Relaxed structures: Cu2Fe2AsSb

In Cu2Fe2AsSb, every Fe atom was replaced by Mn, Co or Ru. Each began in the structure of Cu2Fe2AsSb, and the atoms and the lattice relaxed within its symmetry.

Cu2Ru2AsSb (P4mm), held on the lattice of Cu2Fe2AsSb, relaxed in PBE (VASP):
{"group": "P4mm", "cell": {"a": 3.832, "c": 6.178}, "sites": [["As", "1a", 0, 0, 0.2682], ["Cu", "1a", 0, 0, 0.679], ["Cu", "1b", 0.5, 0.5, 0.31], ["Ru", "2c", 0, 0.5, 0.0128], ["Sb", "1b", 0.5, 0.5, 0.7172]]}
